Relaxed structures: Sc6Sb2P

The amount of In in Sc6Sb2P was varied, by putting it in place of one Sb atom in cells of 54, 27 and 18 atoms. In each cell the atoms and the lattice relaxed.

Sc6Sb2P (P-62m), relaxed in PBEsol (our DFT code):
{"group": "P-62m", "cell": {"a": 7.498, "c": 3.859}, "sites": [["P", "1b", 0, 0, 0.5], ["Sb", "2c", "1/3", "2/3", 0], ["Sc", "3f", 0, 0.2403, 0], ["Sc", "3g", 0, 0.6069, 0.5]]}

Sc6Sb2P (P-62m), relaxed in LDA (VASP):
{"group": "P-62m", "cell": {"a": 7.426, "c": 3.83}, "sites": [["P", "1b", 0, 0, 0.5], ["Sb", "2c", "1/3", "2/3", 0], ["Sc", "3f", 0, 0.2402, 0], ["Sc", "3g", 0, 0.6071, 0.5]]}

Sc6Sb2P (P-62m), relaxed in OFR2 (VASP):
{"group": "P-62m", "cell": {"a": 7.537, "c": 3.878}, "sites": [["P", "1b", 0, 0, 0.5], ["Sb", "2c", "1/3", "2/3", 0], ["Sc", "3f", 0, 0.2418, 0], ["Sc", "3g", 0, 0.6073, 0.5]]}

Sc6Sb2P (P-62m), relaxed in r2SCAN+D3(BJ)-ATM (our DFT code):
{"group": "P-62m", "cell": {"a": 7.542, "c": 3.885}, "sites": [["P", "1b", 0, 0, 0.5], ["Sb", "2c", "1/3", "2/3", 0], ["Sc", "3f", 0, 0.2417, 0], ["Sc", "3g", 0, 0.6086, 0.5]]}

Sc6Sb2P (P-62m), relaxed in HSE06 (our DFT code):
{"group": "P-62m", "cell": {"a": 7.573, "c": 3.884}, "sites": [["P", "1b", 0, 0, 0.5], ["Sb", "2c", "1/3", "2/3", 0], ["Sc", "3f", 0, 0.2414, 0], ["Sc", "3g", 0, 0.6089, 0.5]]}

Sc6Sb2P (P-62m), relaxed in vdW-DF-cx (SIESTA):
{"group": "P-62m", "cell": {"a": 7.545, "c": 3.873}, "sites": [["P", "1b", 0, 0, 0.5], ["Sb", "2c", "1/3", "2/3", 0], ["Sc", "3f", 0, 0.2404, 0], ["Sc", "3g", 0, 0.6076, 0.5]]}

In substituting for Sb in Sc6Sb2P (P-62m), 8.33% In, relaxed in r2SCAN (our DFT code):
{"group": "R3", "cell": {"a": 13.16, "c": 23.331}, "sites": [["In", "3a", 0, 0, 0.3332], ["P", "9b", 0.0007, 0.6669, 0.7497], ["P", "9b", 0.0016, 0.6672, 0.5836], ["Sb", "3a", 0, 0, 0.0005], ["Sb", "3a", 0, 0, 0.1686], ["Sb", "3a", 0, 0, 0.4982], ["Sb", "3a", 0, 0, 0.6662], ["Sb", "3a", 0, 0, 0.8331], ["Sb", "9b", 0.0001, 0.335, 0.3334], ["Sb", "9b", 0.0009, 0.3339, 0.5], ["Sc", "9b", 0.08, 0.5863, 0.8342], ["Sc", "9b", 0.0801, 0.827, 0.4993], ["Sc", "9b", 0.0802, 0.8275, 0.8332], ["Sc", "9b", 0.0806, 0.8284, 0.6666], ["Sc", "9b", 0.0807, 0.8298, 0.0002], ["Sc", "9b", 0.0808, 0.5841, 0.9998], ["Sc", "9b", 0.1998, 0.4599, 0.916], ["Sc", "9b", 0.2001, 0.4602, 0.0842], ["Sc", "9b", 0.2021, 0.0721, 0.5824], ["Sc", "9b", 0.2021, 0.0724, 0.0846], ["Sc", "9b", 0.2022, 0.0725, 0.9161], ["Sc", "9b", 0.2024, 0.0725, 0.7501]]}

In substituting for Sb in Sc6Sb2P (P-62m), 8.33% In, relaxed in PBEsol (our DFT code):
{"group": "R3", "cell": {"a": 13.036, "c": 23.007}, "sites": [["In", "3a", 0, 0, 0.6666], ["P", "9b", 0.0007, 0.667, 0.0832], ["P", "9b", 0.0015, 0.6674, 0.9168], ["Sb", "3a", 0, 0, 0.1665], ["Sb", "3a", 0, 0, 0.3339], ["Sb", "3a", 0, 0, 0.5025], ["Sb", "3a", 0, 0, 0.831], ["Sb", "3a", 0, 0, 0.9995], ["Sb", "9b", 0.0001, 0.3351, 0.6667], ["Sb", "9b", 0.0008, 0.334, 0.8333], ["Sc", "9b", 0.0799, 0.5863, 0.1676], ["Sc", "9b", 0.08, 0.5848, 0.3331], ["Sc", "9b", 0.0801, 0.8286, 0.3336], ["Sc", "9b", 0.0801, 0.5866, 0.4993], ["Sc", "9b", 0.0801, 0.8273, 0.1665], ["Sc", "9b", 0.0803, 0.8276, 0.9999], ["Sc", "9b", 0.199, 0.4596, 0.2498], ["Sc", "9b", 0.1991, 0.4599, 0.417], ["Sc", "9b", 0.2015, 0.071, 0.9159], ["Sc", "9b", 0.2015, 0.0714, 0.4178], ["Sc", "9b", 0.2017, 0.0715, 0.2496], ["Sc", "9b", 0.2019, 0.0715, 0.0832]]}

In substituting for Sb in Sc6Sb2P (P-62m), 8.33% In, relaxed in r2SCAN+D3(BJ)-ATM (our DFT code):
{"group": "R3", "cell": {"a": 13.101, "c": 23.21}, "sites": [["In", "3a", 0, 0, 0.3333], ["P", "9b", 0.0006, 0.6669, 0.7497], ["P", "9b", 0.0014, 0.6671, 0.5836], ["Sb", "3a", 0, 0, 0.0005], ["Sb", "3a", 0, 0, 0.1687], ["Sb", "3a", 0, 0, 0.4982], ["Sb", "3a", 0, 0, 0.6662], ["Sb", "3a", 0, 0, 0.8331], ["Sb", "9b", 0.0001, 0.3351, 0.3334], ["Sb", "9b", 0.0009, 0.3339, 0.5], ["Sc", "9b", 0.0801, 0.5861, 0.8342], ["Sc", "9b", 0.0802, 0.8273, 0.4993], ["Sc", "9b", 0.0803, 0.8277, 0.8332], ["Sc", "9b", 0.0807, 0.8286, 0.6666], ["Sc", "9b", 0.0807, 0.8299, 0.0002], ["Sc", "9b", 0.081, 0.584, 0.9998], ["Sc", "9b", 0.1999, 0.4599, 0.916], ["Sc", "9b", 0.2002, 0.4603, 0.0841], ["Sc", "9b", 0.2022, 0.0721, 0.5824], ["Sc", "9b", 0.2022, 0.0724, 0.0846], ["Sc", "9b", 0.2022, 0.0725, 0.9161], ["Sc", "9b", 0.2025, 0.0725, 0.7501]]}

In substituting for Sb in Sc6Sb2P (P-62m), 16.7% In, relaxed in r2SCAN (our DFT code):
{"group": "R3", "cell": {"a": 13.197, "c": 11.617}, "sites": [["In", "3a", 0, 0, 0.9994], ["P", "9b", 0.0004, 0.666, 0.8333], ["Sb", "3a", 0, 0, 0.3308], ["Sb", "3a", 0, 0, 0.6699], ["Sb", "9b", 0.0003, 0.3344, 0], ["Sc", "9b", 0.0722, 0.2016, 0.5008], ["Sc", "9b", 0.0734, 0.2056, 0.1669], ["Sc", "9b", 0.0735, 0.2064, 0.8322], ["Sc", "9b", 0.1611, 0.7472, 0.3347], ["Sc", "9b", 0.1624, 0.7469, 0.9993], ["Sc", "9b", 0.1631, 0.7489, 0.6661]]}

In substituting for Sb in Sc6Sb2P (P-62m), 16.7% In, relaxed in PBEsol (our DFT code):
{"group": "R3", "cell": {"a": 13.073, "c": 11.456}, "sites": [["In", "3a", 0, 0, 0.9994], ["P", "9b", 0.0003, 0.6661, 0.8333], ["Sb", "3a", 0, 0, 0.3302], ["Sb", "3a", 0, 0, 0.6705], ["Sb", "9b", 0.0002, 0.3344, 0], ["Sc", "9b", 0.0712, 0.201, 0.5006], ["Sc", "9b", 0.0727, 0.2055, 0.1667], ["Sc", "9b", 0.0729, 0.2063, 0.8325], ["Sc", "9b", 0.1609, 0.7471, 0.3346], ["Sc", "9b", 0.1618, 0.7467, 0.9994], ["Sc", "9b", 0.1625, 0.7485, 0.666]]}

In substituting for Sb in Sc6Sb2P (P-62m), 16.7% In, relaxed in r2SCAN+D3(BJ)-ATM (our DFT code):
{"group": "R3", "cell": {"a": 13.14, "c": 11.553}, "sites": [["In", "3a", 0, 0, 0.3327], ["P", "9b", 0.0003, 0.6661, 0.1667], ["Sb", "3a", 0, 0, 0.0034], ["Sb", "3a", 0, 0, 0.664], ["Sb", "9b", 0.0003, 0.3344, 0.3333], ["Sc", "9b", 0.0722, 0.2017, 0.834], ["Sc", "9b", 0.0734, 0.2056, 0.5001], ["Sc", "9b", 0.0736, 0.2064, 0.1658], ["Sc", "9b", 0.1615, 0.7474, 0.668], ["Sc", "9b", 0.1626, 0.747, 0.3326], ["Sc", "9b", 0.1634, 0.7489, 0.9995]]}

In substituting for Sb in Sc6Sb2P (P-62m), 25% In, relaxed in r2SCAN (our DFT code):
{"group": "P-6", "cell": {"a": 7.651, "c": 7.689}, "sites": [["In", "1a", 0, 0, 0], ["P", "2i", "2/3", "1/3", 0.2469], ["Sb", "1b", 0, 0, 0.5], ["Sb", "1c", "1/3", "2/3", 0], ["Sb", "1d", "1/3", "2/3", 0.5], ["Sc", "3j", 0.4177, 0.0851, 0], ["Sc", "3k", 0.426, 0.093, 0.5], ["Sc", "6l", 0.059, 0.7207, 0.2554]]}

In substituting for Sb in Sc6Sb2P (P-62m), 25% In, relaxed in PBEsol (our DFT code):
{"group": "P-6", "cell": {"a": 7.578, "c": 7.585}, "sites": [["In", "1a", 0, 0, 0], ["P", "2i", "2/3", "1/3", 0.2477], ["Sb", "1b", 0, 0, 0.5], ["Sb", "1c", "1/3", "2/3", 0], ["Sb", "1d", "1/3", "2/3", 0.5], ["Sc", "3j", 0.419, 0.0866, 0], ["Sc", "3k", 0.4255, 0.0922, 0.5], ["Sc", "6l", 0.0598, 0.7215, 0.2538]]}

In substituting for Sb in Sc6Sb2P (P-62m), 25% In, relaxed in LDA (VASP):
{"group": "P-6", "cell": {"a": 7.497, "c": 7.53}, "sites": [["In", "1a", 0, 0, 0], ["P", "2i", "2/3", "1/3", 0.2472], ["Sb", "1b", 0, 0, 0.5], ["Sb", "1c", "1/3", "2/3", 0], ["Sb", "1d", "1/3", "2/3", 0.5], ["Sc", "3j", 0.4176, 0.0859, 0], ["Sc", "3k", 0.4256, 0.0921, 0.5], ["Sc", "6l", 0.0592, 0.7217, 0.2537]]}

In substituting for Sb in Sc6Sb2P (P-62m), 25% In, relaxed in OFR2 (VASP):
{"group": "P-6", "cell": {"a": 7.611, "c": 7.633}, "sites": [["In", "1a", 0, 0, 0], ["P", "2i", "2/3", "1/3", 0.2472], ["Sb", "1b", 0, 0, 0.5], ["Sb", "1c", "1/3", "2/3", 0], ["Sb", "1d", "1/3", "2/3", 0.5], ["Sc", "3j", 0.4172, 0.085, 0], ["Sc", "3k", 0.425, 0.0919, 0.5], ["Sc", "6l", 0.0598, 0.7219, 0.2544]]}

In substituting for Sb in Sc6Sb2P (P-62m), 25% In, relaxed in r2SCAN+D3(BJ)-ATM (our DFT code):
{"group": "P-6", "cell": {"a": 7.618, "c": 7.647}, "sites": [["In", "1a", 0, 0, 0], ["P", "2i", "2/3", "1/3", 0.2471], ["Sb", "1b", 0, 0, 0.5], ["Sb", "1c", "1/3", "2/3", 0], ["Sb", "1d", "1/3", "2/3", 0.5], ["Sc", "3j", 0.4176, 0.0851, 0], ["Sc", "3k", 0.4254, 0.0922, 0.5], ["Sc", "6l", 0.0588, 0.7207, 0.2547]]}

In substituting for Sb in Sc6Sb2P (P-62m), 25% In, relaxed in HSE06 (our DFT code):
{"group": "P-6", "cell": {"a": 7.653, "c": 7.655}, "sites": [["In", "1a", 0, 0, 0], ["P", "2i", "2/3", "1/3", 0.2449], ["Sb", "1b", 0, 0, 0.5], ["Sb", "1c", "1/3", "2/3", 0], ["Sb", "1d", "1/3", "2/3", 0.5], ["Sc", "3j", 0.4172, 0.0842, 0], ["Sc", "3k", 0.4273, 0.0948, 0.5], ["Sc", "6l", 0.0591, 0.72, 0.2582]]}

In substituting for Sb in Sc6Sb2P (P-62m), 25% In, relaxed in vdW-DF-cx (SIESTA):
{"group": "P-6", "cell": {"a": 7.624, "c": 7.61}, "sites": [["In", "1a", 0, 0, 0], ["P", "2i", "2/3", "1/3", 0.2475], ["Sb", "1b", 0, 0, 0.5], ["Sb", "1c", "1/3", "2/3", 0], ["Sb", "1d", "1/3", "2/3", 0.5], ["Sc", "3j", 0.4184, 0.0863, 0], ["Sc", "3k", 0.4255, 0.0923, 0.5], ["Sc", "6l", 0.0589, 0.7208, 0.2536]]}
